Relaxed structures from a DFT study of interstitial P in MgO (Fm-3m)

They can include metastable forms and reference structures, such as a clean host or a free molecule. Learned potentials proposed many of the starting structures, and made any amorphous part.

A periodic cell (Mg39O39P, charge -3), relaxed in r2SCAN:
79
Lattice="-6.306 4.204 6.306 -6.306 -6.306 4.204 6.306 4.204 6.306" pbc="T T T"
O -2.117 -2.16 2.093
Mg -2.099 -0.071 2.104
O -0.069 -0.104 2.093
Mg -4.207 -4.248 4.082
O -4.237 -2.061 4.072
Mg -4.25 0.005 4.087
O -4.195 2.112 4.103
Mg -2.087 -2.187 4.188
O -2.115 -0.058 4.175
Mg 0.007 -0.058 4.177
Mg -2.145 2.036 4.227
O -0.141 2.008 4.284
Mg 2.036 2.087 4.406
O -4.619 0.214 5.909
O -1.668 -2.317 6.048
Mg -4.421 -1.841 6.115
Mg -6.447 0.023 6.244
O -4.217 4.082 6.228
Mg -6.438 -4.245 6.312
P -4.165 -4.146 6.347
O -6.457 -2.056 6.28
Mg -2.003 -0.119 6.285
O 0.051 -0.034 6.305
Mg -4.244 2.034 6.266
O -2.14 2.023 6.3
O -6.389 2.14 6.322
Mg -0.042 2.065 6.331
Mg -2.138 4.156 6.31
O 4.178 4.181 6.339
Mg 6.277 4.187 6.287
O 2.097 2.003 6.402
O -0.096 4.156 6.381
Mg 2.078 4.173 6.417
O -3.244 -1.053 7.234
Mg -2.206 -2.18 8.273
O -8.432 -2.157 8.387
Mg -6.341 -2.183 8.423
Mg -8.394 -0.054 8.382
O -6.32 -0.043 8.373
Mg 0.006 -0.045 8.419
Mg -6.308 2.04 8.376
O -4.205 2.029 8.377
Mg -2.095 2.054 8.402
O 0.048 2.087 8.385
Mg 2.098 2.058 8.398
Mg -4.226 4.06 8.38
O -2.088 4.083 8.38
Mg -0.03 4.134 8.396
O 2.118 4.175 8.392
Mg -4.215 -0.113 8.459
O -1.872 0.18 8.632
O -4.469 -2.297 8.809
O -8.348 -0.088 10.372
O -6.203 2.049 10.406
O -0.132 4.164 10.392
Mg -6.298 -0.05 10.47
O -4.201 -0.018 10.538
Mg -2.09 -0.037 10.51
O -0.013 -0.043 10.501
Mg -4.182 2.055 10.481
O -2.142 2.112 10.548
Mg -0.062 2.067 10.468
Mg -2.162 4.211 10.46
Mg 0.01 6.262 10.524
O -4.221 4.106 10.583
O -2.025 6.27 10.597
O -6.198 -0.115 12.591
Mg -8.202 -0.025 12.554
Mg -4.186 -0.034 12.589
O -2.132 -0.044 12.604
Mg -6.165 2.049 12.584
O -4.175 2.065 12.61
Mg -2.136 2.089 12.598
Mg -4.203 4.159 12.626
O -2.152 4.195 12.627
Mg -2.117 6.315 12.615
Mg -4.206 2.036 14.702
O -6.272 2.059 14.699
O -4.204 4.135 14.696

A periodic cell (Mg39O39P, charge -1), relaxed in r2SCAN:
79
Lattice="-6.306 4.204 6.306 -6.306 -6.306 4.204 6.306 4.204 6.306" pbc="T T T"
O -2.13 -2.124 2.09
O -0.098 -0.088 2.08
Mg -2.137 -0.032 2.081
Mg -4.181 -4.181 3.941
O -4.198 -2.046 4.119
Mg -2.078 -2.086 4.186
Mg -4.205 0.008 4.157
O -2.116 0.037 4.155
Mg 0.002 0.011 4.169
O -4.215 2.075 4.18
Mg -2.144 2.105 4.23
O -0.088 2.118 4.271
Mg 2.044 2.078 4.372
P -4.357 -4.355 6.16
Mg -4.274 -1.936 6.218
O -1.905 -1.915 6.16
O -4.222 4.107 6.208
Mg -6.577 -4.169 6.336
O -6.387 -2.04 6.304
Mg -6.339 0.017 6.293
O -4.214 0.024 6.274
Mg -2.074 0.025 6.268
O 0.035 0.048 6.288
O -6.275 2.082 6.34
Mg -4.217 2.071 6.283
O -2.13 2.091 6.316
Mg -0.034 2.115 6.323
O 2.089 2.11 6.339
Mg -2.138 4.203 6.316
O -0.042 4.203 6.345
O 4.176 4.19 6.301
O -3.408 -3.398 7.076
Mg -2.193 -2.199 8.298
O -8.431 -2.113 8.401
Mg -6.325 -2.089 8.428
Mg -8.384 -0.015 8.377
O -6.328 0.018 8.388
Mg -4.222 0.006 8.416
O -2.132 -0.014 8.366
Mg -0.054 -0.044 8.359
O -4.193 2.024 8.414
Mg -6.335 2.075 8.403
Mg -2.074 2.054 8.41
O 0.002 2.069 8.398
Mg 2.09 2.114 8.373
O -2.04 4.119 8.423
Mg 0.007 4.164 8.417
O 2.086 4.203 8.386
Mg -4.166 3.94 8.457
O -4.341 -1.935 8.597
O -8.342 0.001 10.435
Mg -2.144 -0.039 10.448
O -0.104 -0.026 10.403
Mg -4.227 -2.069 10.537
Mg -0.013 -2.104 10.498
Mg -6.286 -0.004 10.475
O -4.214 0.031 10.542
O -6.268 2.098 10.469
Mg -4.203 2.07 10.544
O -2.114 2.08 10.506
Mg -0.008 2.057 10.503
Mg -2.082 4.197 10.525
O 0.03 4.164 10.503
Mg 0.024 6.293 10.538
O -4.193 4.131 10.58
O -1.924 6.185 10.687
Mg -8.235 -0.056 12.546
O -6.27 -0.014 12.601
Mg -4.223 -0.006 12.604
O -2.189 0.004 12.603
Mg -6.273 2.137 12.581
O -4.21 2.089 12.622
Mg -2.141 2.127 12.605
Mg -4.205 4.195 12.617
O -2.119 4.184 12.636
Mg -2.077 6.303 12.636
O -4.208 4.188 14.639
O -6.31 2.082 14.681
Mg -4.225 2.06 14.685

A periodic cell (Mg39O39P, charge +1), relaxed in r2SCAN:
79
Lattice="-6.306 4.204 6.306 -6.306 -6.306 4.204 6.306 4.204 6.306" pbc="T T T"
Mg -2.179 -0.105 2.132
O -0.016 -0.104 2.103
O -2.15 -2.147 2.15
Mg -4.189 -4.354 4.127
O 0.006 2.094 4.128
Mg -2.068 -2.154 4.242
Mg -4.231 -0.005 4.24
O -2.112 -0.037 4.209
Mg 0.038 -0.034 4.192
O -4.198 2.087 4.196
Mg -2.119 2.119 4.187
Mg 2.135 2.103 4.182
O -4.341 -2.247 4.306
P -5.044 -2.91 5.989
Mg -6.591 -4.511 6.23
O -6.526 -1.839 6.234
Mg -1.94 0.141 6.235
O -3.923 -4.425 6.252
O -1.914 -2.097 6.308
O 0.049 0.02 6.281
Mg -6.316 0.088 6.296
O -4.177 0.155 6.308
O -6.318 2.099 6.31
Mg -4.189 2.131 6.297
O -2.058 2.129 6.276
Mg 0.039 2.128 6.277
O 2.096 2.093 6.304
Mg -6.293 4.134 6.296
O -4.193 4.153 6.29
Mg -2.069 4.197 6.305
O 0.014 4.196 6.299
Mg 2.099 4.184 6.367
O 4.204 4.154 6.375
Mg -3.604 -1.538 6.858
O -2.167 -0.068 8.315
O -8.402 -2.111 8.394
Mg -6.294 -2.086 8.396
Mg -8.402 -0.023 8.397
O -6.293 0.007 8.415
Mg -0.004 -0.049 8.37
Mg 2.066 2.034 8.383
Mg -6.327 2.078 8.42
O -4.201 2.11 8.419
Mg -2.108 2.087 8.374
O -0.012 2.053 8.383
Mg -4.156 4.13 8.411
O -2.045 4.141 8.406
Mg 0.005 4.173 8.406
Mg -4.259 0.12 8.547
O 2.08 4.127 8.454
Mg -1.954 -2.175 8.565
O -4.134 -2.057 8.601
O -0.135 -0.139 10.373
Mg -0.151 2.08 10.405
O -8.385 -0.02 10.489
Mg -6.304 -0.019 10.519
Mg -2.161 -0.043 10.48
O -6.285 2.084 10.508
Mg -4.207 2.115 10.531
O -2.152 2.064 10.474
O -4.194 4.2 10.504
Mg -2.101 4.206 10.506
O 0.003 4.193 10.49
O -2.071 6.304 10.524
Mg 0.025 6.274 10.499
O -4.215 0.005 10.556
Mg -8.298 -0.029 12.612
O -6.271 -0.032 12.606
Mg -4.222 -0.026 12.625
O -2.191 -0.045 12.606
Mg -6.24 2.086 12.609
O -4.204 2.101 12.613
Mg -2.176 2.121 12.597
Mg -4.196 4.214 12.602
O -2.144 4.235 12.609
Mg -2.125 6.277 12.63
O -6.26 2.053 14.706
Mg -4.192 2.07 14.697
O -4.209 4.17 14.708

A periodic cell (Mg39O39P, charge +3), relaxed in r2SCAN:
79
Lattice="-6.306 4.204 6.306 -6.306 -6.306 4.204 6.306 4.204 6.306" pbc="T T T"
Mg -1.893 0.034 1.907
O -2.1 -2.041 2.107
O 0.064 0.014 2.079
P -3.721 0.478 3.728
O -2.143 0.223 3.987
O -3.978 2.056 3.982
Mg -4.198 -4.276 4.193
O -4.189 -2.287 4.19
Mg -2.108 -2.187 4.189
Mg 0.098 0.038 4.185
Mg 2.124 2.084 4.231
O 0.067 2.15 4.17
Mg -1.893 2.305 4.161
Mg -4.991 -0.786 4.984
O -6.186 -1.976 6.187
O -2.097 2.105 6.244
O -4.177 -4.253 6.306
Mg -6.245 -4.187 6.254
O -2.088 -2.071 6.27
O -0.028 0.03 6.259
O -6.282 2.117 6.268
Mg 0.022 2.126 6.31
O 2.103 2.145 6.348
O 0.044 4.215 6.332
Mg -2.105 0.027 6.378
Mg -4.187 2.095 6.374
Mg -4.063 -2.299 6.484
O -4.187 0.024 6.476
Mg -6.503 0.149 6.501
O -4.178 -2.107 8.431
Mg -2.058 -2.091 8.407
O -8.357 -2.043 8.365
Mg -6.247 -2.037 8.413
Mg -8.43 0.018 8.434
O -2.068 0.013 8.407
Mg 0.014 -0.029 8.36
Mg 2.119 2.021 8.422
Mg -6.286 2.136 8.441
O -4.201 2.125 8.41
Mg -2.12 2.12 8.374
O 0.033 2.133 8.391
Mg -4.177 4.204 8.389
O -2.115 4.198 8.372
Mg -0.087 4.218 8.413
O -6.326 0.038 8.456
Mg -4.197 0.022 8.45
O 2.331 4.427 8.455
O -10.483 -2.152 10.434
Mg -4.188 -2.09 10.436
Mg -0.188 1.897 10.363
Mg -8.392 -2.095 10.494
O -2.084 -2.097 10.461
O 0.002 -0.062 10.467
O -8.398 -0.022 10.508
Mg -6.316 0.006 10.509
O -4.205 0.009 10.473
Mg -2.107 -0.011 10.466
Mg -4.205 2.15 10.467
O -2.143 2.096 10.477
O -6.333 2.156 10.506
O -4.191 4.223 10.514
Mg -2.157 4.213 10.495
O -0.177 4.224 10.491
O -2.123 6.333 10.489
Mg -0.093 6.294 10.476
Mg -4.178 0.2 12.422
Mg -8.385 -0.034 12.592
O -6.258 -0.002 12.605
O -2.017 0.075 12.55
Mg -6.312 2.129 12.582
O -4.197 2.157 12.581
Mg -2.08 2.159 12.56
Mg -4.21 4.227 12.605
O -2.149 4.244 12.63
Mg -2.137 6.335 12.595
O -6.257 2.064 14.667
Mg -4.171 2.182 14.662
O -4.207 4.198 14.691
Mg -6.248 2.084 16.746

A periodic cell (Mg39O39P, charge +5), relaxed in r2SCAN:
79
Lattice="-6.306 4.204 6.306 -6.306 -6.306 4.204 6.306 4.204 6.306" pbc="T T T"
Mg -1.759 -0.321 1.769
O -2.098 -2.146 2.121
O 0.068 -0.003 2.111
P -3.155 1.048 3.15
O -2.267 0.178 4.04
O -4.044 1.938 4.02
Mg -4.209 -4.236 4.205
O -4.203 -2.16 4.204
Mg -2.104 -2.229 4.208
Mg 0.137 0.009 4.206
O 0.068 2.102 4.19
Mg 2.133 2.099 4.202
Mg -4.549 -0.329 4.521
Mg -1.761 2.417 4.531
O -4.185 4.157 6.245
Mg -6.169 -4.217 6.299
O -4.178 -4.221 6.292
O -6.326 -2.128 6.294
O -2.123 -2.045 6.257
O -4.209 0.02 6.346
O -0.039 0.043 6.27
O -6.288 2.11 6.279
O 0.019 4.193 6.328
Mg -4.181 -2.175 6.361
Mg -6.384 0.028 6.369
Mg -2.112 0.023 6.42
Mg -4.204 2.107 6.429
O -2.106 2.103 6.362
Mg 0.084 2.11 6.401
O 2.121 2.147 6.362
O -8.406 -2.063 8.383
O -4.19 -2.1 8.382
Mg -2.099 -2.107 8.374
Mg -6.231 -2.039 8.376
Mg -8.415 -0.001 8.405
O -6.307 -0.002 8.406
Mg -4.199 -0.001 8.406
O -2.086 -0.002 8.405
Mg -0.001 -0.001 8.405
Mg -6.231 2.036 8.436
Mg 2.11 1.985 8.431
O -4.189 2.097 8.429
Mg -2.098 2.104 8.437
O 0.037 2.134 8.45
Mg -4.173 4.204 8.405
O -2.13 4.191 8.421
Mg -0.138 4.198 8.416
O 2.269 4.359 8.583
Mg -4.204 -2.11 10.383
O -2.105 -2.106 10.449
Mg -6.383 -0.031 10.443
Mg -2.112 -0.026 10.39
O -8.425 -0.026 10.503
O -4.209 -0.023 10.467
O -0.039 -0.046 10.541
Mg -0.086 2.003 10.516
O -6.327 2.125 10.517
Mg -4.182 2.173 10.45
O -4.178 4.219 10.519
Mg -2.135 4.202 10.506
O -0.071 4.214 10.508
O -2.129 6.317 10.491
Mg -0.137 6.309 10.496
Mg -8.433 -2.048 10.579
O -2.124 2.042 10.554
Mg -4.548 0.33 12.292
Mg -2.127 6.248 12.537
Mg -8.441 -0.001 12.611
O -6.376 -0.013 12.608
Mg -6.391 2.198 12.601
O -4.202 2.16 12.607
Mg -2.104 2.226 12.603
Mg -4.209 4.234 12.606
O -2.119 4.227 12.614
O -2.27 -0.182 12.769
O -6.269 2.068 14.667
Mg -4.197 2.218 14.687
O -4.222 4.203 14.712
Mg -6.222 2.092 16.716

A periodic cell (Mg39O39P, charge -2, atomic moments summing to 0.5 μB), relaxed in r2SCAN:
79
Lattice="-6.306 4.204 6.306 -6.306 -6.306 4.204 6.306 4.204 6.306" pbc="T T T"
O -2.143 -2.128 2.083
O -0.131 -0.115 2.109
Mg -2.143 -0.031 2.082
Mg -4.197 -4.201 3.978
O -4.206 -2.038 4.091
O -2.13 0.046 4.143
Mg -6.286 -6.284 4.223
Mg -2.089 -2.097 4.173
Mg -4.205 -0.005 4.156
Mg -0.006 0.004 4.175
O -4.214 2.064 4.169
Mg -2.14 2.101 4.22
O -0.108 2.108 4.283
Mg 2.052 2.076 4.341
O -1.86 -1.873 6.093
P -4.335 -4.333 6.182
Mg -4.271 -1.967 6.231
O -4.192 4.077 6.179
Mg -6.535 -4.197 6.315
O -6.412 -2.027 6.292
Mg -6.347 0.015 6.288
O -4.221 0.016 6.271
Mg -2.079 0.028 6.258
O 0.047 0.054 6.295
O -6.259 2.09 6.35
Mg -4.21 2.063 6.282
O -2.129 2.081 6.312
Mg -0.033 2.115 6.317
O 2.09 2.108 6.33
Mg -2.137 4.202 6.318
O 4.179 4.195 6.302
O -0.059 4.197 6.355
O -3.28 -3.262 7.213
Mg -2.161 -2.175 8.334
O -8.431 -2.122 8.394
Mg -6.341 -2.096 8.416
Mg -8.395 -0.02 8.379
O -6.344 0.034 8.377
Mg -4.237 0.014 8.411
O -2.143 -0.013 8.359
Mg -0.055 -0.038 8.354
O -4.192 2.038 8.409
Mg -6.338 2.074 8.404
Mg -2.081 2.057 8.405
O 0.001 2.069 8.387
Mg 2.083 2.106 8.37
Mg -4.189 3.979 8.434
O -2.032 4.093 8.418
Mg -0.002 4.164 8.417
O 2.083 4.207 8.375
O -4.415 -1.886 8.64
O -8.33 -0.009 10.409
Mg -2.15 -0.03 10.448
O -0.133 -0.001 10.373
Mg -4.238 -2.072 10.539
Mg -6.291 -0.009 10.469
O -6.258 2.086 10.458
Mg -4.205 2.076 10.535
O -2.12 2.082 10.502
Mg -0.004 2.058 10.501
O 0.04 4.149 10.497
Mg -2.092 4.182 10.518
Mg 0.032 6.285 10.54
O -4.212 0.043 10.554
O -4.205 4.108 10.591
O -1.876 6.116 10.734
Mg -8.267 -0.047 12.559
O -6.279 -0.018 12.6
Mg -4.225 -0.008 12.603
O -2.176 0.004 12.597
Mg -6.268 2.131 12.573
O -4.211 2.082 12.627
Mg -2.138 2.118 12.602
Mg -4.204 4.195 12.614
O -2.132 4.171 12.648
Mg -2.073 6.299 12.642
O -6.306 2.083 14.686
Mg -4.22 2.056 14.682
O -4.214 4.182 14.65

A periodic cell (Mg39O39P, atomic moments summing to 0.7 μB), relaxed in r2SCAN:
79
Lattice="-6.306 4.204 6.306 -6.306 -6.306 4.204 6.306 4.204 6.306" pbc="T T T"
O -2.125 -2.123 2.11
O -0.068 -0.051 2.084
Mg -2.134 -0.029 2.093
Mg -4.239 -4.174 3.908
O -4.211 -2.088 4.162
Mg -2.082 -2.089 4.215
Mg -4.207 0.013 4.165
O -2.113 0.03 4.169
Mg 0.01 0.016 4.168
O -4.212 2.083 4.19
Mg -2.134 2.106 4.223
O -0.02 2.121 4.205
Mg 2.124 2.112 4.409
P -4.418 -4.488 6.145
O -1.932 -1.951 6.225
Mg -4.288 -1.899 6.232
O -4.217 4.135 6.226
Mg -6.634 -4.129 6.265
O -6.366 -2.061 6.297
Mg -6.342 0.022 6.3
O -4.22 0.035 6.278
Mg -2.073 0.021 6.271
O 0.031 0.049 6.277
O -6.285 2.091 6.337
Mg -4.214 2.071 6.277
O -2.113 2.096 6.304
Mg -0.018 2.115 6.31
O 2.102 2.114 6.348
Mg -2.127 4.201 6.31
O -0.031 4.204 6.329
O 4.182 4.197 6.31
O -3.527 -3.464 6.923
Mg -2.151 -2.148 8.331
Mg -0.053 -0.034 8.347
O -8.423 -2.109 8.4
Mg -6.313 -2.093 8.425
Mg -8.393 -0.013 8.385
O -6.333 0.004 8.402
Mg -4.22 -0.007 8.421
O -2.128 -0.013 8.364
O -4.195 1.988 8.413
Mg -2.056 2.039 8.403
Mg -6.338 2.075 8.41
O 0.009 2.077 8.394
Mg 2.095 2.118 8.376
O -2.039 4.127 8.423
Mg 0.016 4.164 8.412
O 2.09 4.196 8.401
Mg -4.102 3.855 8.477
O -4.282 -1.979 8.56
Mg -2.155 -0.031 10.442
O -0.113 -0.006 10.39
Mg -4.22 -2.069 10.54
Mg -0.015 -2.099 10.502
O -8.413 -0.003 10.5
Mg -6.296 -0.006 10.488
O -4.22 0.014 10.537
O -6.279 2.095 10.48
O -2.12 2.087 10.505
Mg -0.025 2.081 10.487
Mg -2.075 4.197 10.529
O 0.021 4.179 10.508
Mg 0.023 6.303 10.543
Mg -4.207 2.054 10.555
O -4.182 4.148 10.563
O -1.976 6.234 10.638
Mg -8.199 -0.047 12.61
O -6.258 -0.015 12.607
Mg -4.227 -0.006 12.611
O -2.214 0.009 12.604
Mg -6.275 2.141 12.59
O -4.214 2.097 12.617
Mg -2.152 2.141 12.608
Mg -4.206 4.198 12.612
O -2.112 4.199 12.626
Mg -2.071 6.313 12.64
O -4.207 4.192 14.627
O -6.303 2.089 14.692
Mg -4.22 2.061 14.681

A periodic cell (Mg39O39P, charge +2, atomic moments summing to 0.7 μB), relaxed in r2SCAN:
79
Lattice="-6.306 4.204 6.306 -6.306 -6.306 4.204 6.306 4.204 6.306" pbc="T T T"
Mg -1.91 0.031 1.925
O -2.1 -2.038 2.106
O 0.056 0.016 2.072
P -3.631 0.538 3.632
O -4.137 2.158 4.121
Mg -4.191 -4.257 4.195
O -4.198 -2.275 4.202
Mg -2.097 -2.136 4.202
Mg 0.081 0.022 4.193
O -1.987 0.052 4.198
Mg 2.124 2.083 4.227
O 0.062 2.151 4.167
Mg -1.91 2.28 4.171
Mg -4.911 -0.702 4.905
O -6.192 -1.982 6.197
O -2.091 2.114 6.246
Mg -6.242 -4.189 6.262
O -4.177 -4.243 6.313
O -2.09 -2.092 6.295
Mg -2.093 0.018 6.338
O 0.006 0.024 6.284
O -6.296 2.114 6.285
Mg -4.189 2.101 6.335
Mg 0.023 2.12 6.308
O 2.105 2.123 6.319
Mg -4.089 -2.276 6.47
O -4.194 0.018 6.466
Mg -6.479 0.12 6.475
O 2.1 4.258 8.312
O -4.182 -2.107 8.433
Mg -2.062 -2.092 8.405
O -8.362 -2.049 8.361
Mg -6.257 -2.045 8.411
Mg -8.431 0.029 8.436
O -6.325 0.035 8.443
Mg -4.19 0.024 8.438
O -2.072 0.012 8.395
Mg 0.017 -0.018 8.365
Mg -6.282 2.134 8.43
O -4.197 2.127 8.399
Mg -2.117 2.118 8.365
O 0.006 2.112 8.398
Mg 2.105 2.064 8.413
Mg -4.178 4.207 8.383
O -2.104 4.204 8.375
Mg -0.045 4.211 8.4
Mg -0.17 1.924 10.396
O -10.483 -2.122 10.456
Mg -8.388 -2.087 10.494
O -6.291 -2.091 10.504
Mg -4.202 -2.097 10.45
O -2.082 -2.091 10.467
O -8.394 -0.005 10.507
Mg -6.313 0.01 10.503
O -4.196 0.017 10.467
Mg -2.106 -0.008 10.454
O 0 -0.048 10.475
O -6.304 2.128 10.502
Mg -4.202 2.144 10.467
O -2.138 2.096 10.476
O -4.193 4.219 10.504
Mg -2.151 4.216 10.491
O -0.171 4.217 10.498
O -2.111 6.328 10.495
Mg -0.048 6.301 10.483
Mg -4.196 0.176 12.433
O -2.012 0.085 12.538
Mg -8.38 -0.022 12.597
O -6.27 0.007 12.601
Mg -6.306 2.128 12.586
O -4.19 2.148 12.579
Mg -2.086 2.163 12.563
Mg -4.204 4.226 12.607
O -2.139 4.242 12.632
Mg -2.129 6.335 12.593
O -6.274 2.086 14.676
Mg -4.18 2.165 14.67
O -4.198 4.203 14.698
Mg -6.253 2.092 16.754

A periodic cell (Mg39O39P, charge +4, atomic moments summing to 0.8 μB), relaxed in r2SCAN:
79
Lattice="-6.306 4.204 6.306 -6.306 -6.306 4.204 6.306 4.204 6.306" pbc="T T T"
Mg -1.892 0.011 1.906
O -2.097 -2.038 2.104
O 0.054 0.021 2.095
P -3.744 0.457 3.754
O -2.246 0.163 4.047
O -4.04 1.955 4.041
Mg -4.19 -4.259 4.193
O -4.156 -2.203 4.166
Mg -2.081 -2.196 4.189
Mg 0.134 0.029 4.189
O 0.061 2.136 4.164
Mg 2.13 2.079 4.227
Mg -1.888 2.308 4.184
Mg -5.063 -0.844 5.047
O -6.194 -1.984 6.187
O -2.093 2.109 6.234
Mg -6.249 -4.193 6.261
O -4.175 -4.246 6.292
O -2.065 -2.072 6.27
O -0.018 0.03 6.251
O -6.283 2.137 6.271
Mg 0.027 2.127 6.303
O 2.108 2.155 6.338
Mg -2.08 0.027 6.386
O -4.154 0.058 6.388
Mg -4.186 2.121 6.383
Mg -4.01 -2.319 6.489
Mg -6.521 0.198 6.513
O -4.176 -2.094 8.408
Mg -2.047 -2.086 8.407
O -8.371 -2.05 8.361
Mg -6.249 -2.037 8.401
Mg -8.43 0.023 8.436
O -6.312 0.041 8.442
Mg -4.188 0.029 8.43
O -2.07 0.016 8.406
Mg 0.017 -0.028 8.35
Mg 2.118 2.019 8.399
Mg -6.28 2.148 8.444
O -4.199 2.122 8.406
Mg -2.127 2.122 8.362
O 0.026 2.129 8.38
Mg -4.171 4.211 8.387
O -2.107 4.198 8.377
Mg -0.092 4.214 8.384
O 2.267 4.362 8.562
Mg -0.211 1.879 10.323
O -10.481 -2.14 10.433
Mg -4.197 -2.092 10.397
Mg -8.39 -2.089 10.491
O -6.259 -2.088 10.521
O -2.101 -2.09 10.469
O 0.003 -0.052 10.475
O -8.394 -0.017 10.503
Mg -6.305 0.008 10.5
O -4.199 -0.003 10.476
Mg -2.12 -0.021 10.468
Mg -4.199 2.15 10.466
O -2.139 2.094 10.484
O -6.324 2.158 10.503
O -4.177 4.223 10.509
Mg -2.145 4.217 10.491
O -0.106 4.257 10.457
O -2.115 6.334 10.485
Mg -0.098 6.32 10.477
Mg -4.203 0.201 12.418
Mg -8.372 -0.037 12.588
O -6.252 -0.004 12.602
O -2.069 0.028 12.593
Mg -6.299 2.129 12.579
O -4.187 2.147 12.599
Mg -2.085 2.158 12.565
Mg -4.2 4.23 12.598
O -2.141 4.249 12.621
Mg -2.139 6.346 12.588
O -6.252 2.073 14.67
Mg -4.178 2.216 14.673
O -4.203 4.214 14.696
Mg -6.246 2.096 16.752

A periodic cell (Mg39O39P, charge +1), relaxed in r2SCAN:
79
Lattice="-6.306 4.204 6.306 -6.306 -6.306 4.204 6.306 4.204 6.306" pbc="T T T"
Mg -2.143 -0.168 1.96
O -2.117 -2.144 2.086
O -0.034 -0.011 2.1
P -2.759 1.601 3.453
Mg -4.238 -4.207 4.187
Mg -2.109 -2.151 4.206
O -4.223 -2.138 4.191
Mg -4.339 -0.125 4.167
O -2.081 -0.134 4.22
Mg 0.006 -0.003 4.197
O 0.175 2.104 4.209
Mg 2.149 2.074 4.191
O -4.397 2.146 4.316
Mg -1.481 2.711 4.831
O -0.114 4.111 6.191
Mg 2.077 4.141 6.235
Mg -6.247 -4.212 6.301
O -4.195 -4.215 6.289
O -6.281 -2.084 6.295
Mg -4.182 -2.109 6.279
O -2.109 -2.104 6.3
Mg -6.315 0.023 6.274
O -4.206 -0.001 6.266
Mg -2.11 0.007 6.307
O 0.002 -0.015 6.302
O 2.141 2.046 6.29
O -6.337 2.099 6.312
Mg -4.211 2.102 6.337
O -4.214 4.209 6.321
O 4.182 4.175 6.27
Mg 0.158 2.007 6.46
O -2.103 2.102 6.475
O 1.93 4.049 8.246
Mg -6.158 -1.948 8.308
O -4.171 -2.09 8.376
Mg -2.106 -2.104 8.388
O -8.399 -1.931 8.411
Mg -8.425 0.035 8.381
O -6.291 0.038 8.378
Mg -4.184 0.023 8.373
O -2.111 -0.018 8.399
Mg -0.014 -0.043 8.413
O -0.021 2.046 8.446
Mg 2.088 2.039 8.41
Mg -6.303 2.1 8.403
O -4.22 2.099 8.414
Mg -0.077 4.139 8.39
Mg -4.235 4.188 8.428
O -2.134 4.213 8.441
Mg -2.119 2.088 8.453
Mg -6.365 0 10.444
O -4.249 -0.048 10.446
Mg -2.106 -0.027 10.436
O -8.434 0.027 10.514
O 0.003 -0.03 10.491
O -6.312 2.082 10.505
Mg -4.219 2.083 10.498
O -2.124 2.082 10.502
Mg -0.035 2.053 10.516
O -4.208 4.168 10.506
Mg -2.124 4.179 10.505
O -0.045 4.179 10.49
O -2.116 6.296 10.5
Mg -0.08 6.298 10.505
Mg -8.505 -1.954 10.657
Mg -4.44 -0.098 12.409
O -1.946 0.085 12.425
Mg -8.434 0.019 12.628
O -6.385 -0.042 12.563
O -4.213 2.023 12.603
Mg -6.33 2.097 12.599
Mg -2.097 2.126 12.601
Mg -4.195 4.152 12.592
O -2.108 4.19 12.585
Mg -2.107 6.265 12.58
Mg -0.006 8.391 12.598
O -6.33 2.089 14.694
Mg -4.216 2.105 14.709
O -4.226 4.181 14.693
